Relaxed structures: CuAlO2

The amount of Zn in CuAlO2 was varied, by putting it in place of one Cu atom in cells of 32 and 16 atoms. In each cell the atoms and the lattice relaxed.

Zn substituting for Cu in CuAlO2 (Pna21), 12.5% Zn, relaxed in PBEsol (VASP):
32
Lattice="-5.2509 -5.2483 0.0134 -5.2711 5.2682 -0.0124 -0.0096 5.274 -6.3787" pbc="T T T"
O -3.529 5.539 -5.811
O -8.782 5.576 -5.8
Al -5.269 0.436 -5.566
Al -5.273 5.741 -5.604
O -5.666 2.187 -5.47
O -5.742 7.442 -5.459
Cu -2.483 2.199 -5.369
Cu -7.792 2.295 -5.394
Cu -7.751 4.908 -4.174
Cu -2.495 4.96 -4.184
O -5.706 -0.438 -4.084
O -5.702 4.804 -4.145
Al -5.252 3.097 -3.955
Al -5.308 8.361 -3.991
O -8.812 2.929 -3.78
O -3.494 2.936 -3.775
O -6.182 2.389 -2.618
O -0.843 2.413 -2.535
Al -7.933 2.201 -2.437
Al -2.627 2.188 -2.421
O -3.054 0.473 -2.259
Cu -5.093 0.629 -2.262
O -8.328 0.489 -2.232
Cu -5.106 5.424 -2.236
O -3.213 -2.13 -0.984
Cu -5.078 2.99 -0.985
O -3.028 3.095 -0.929
Zn -5.235 -2.19 -0.846
Al -7.886 -0.428 -0.769
Al -2.632 -0.444 -0.787
O -6.088 -0.346 -0.597
O -0.879 -0.293 -0.575

Zn substituting for Cu in CuAlO2 (Pna21), 25% Zn, relaxed in PBEsol (VASP):
16
Lattice="-0.0136 -5.2827 0.1136 -5.2297 -0.0143 -0.0015 -0.0023 0.1396 -6.4251" pbc="T T T"
O -3.416 -4.84 -5.706
Al -5.18 -4.764 -5.509
Cu -2.569 -2.774 -5.493
O -0.483 -3.045 -5.409
Cu -2.484 -0.466 -4.192
O -0.393 -0.351 -4.14
Al -0.053 -2.079 -3.955
O -3.542 -2.34 -3.742
O -0.917 -2.78 -2.566
Al -2.672 -3.068 -2.391
Cu -5.108 -4.674 -2.158
O -3.005 -4.79 -2.147
O -3.149 -2.094 -0.952
Zn -5.194 -2.356 -0.792
Al -2.554 -0.408 -0.781
O -0.758 -0.431 -0.569
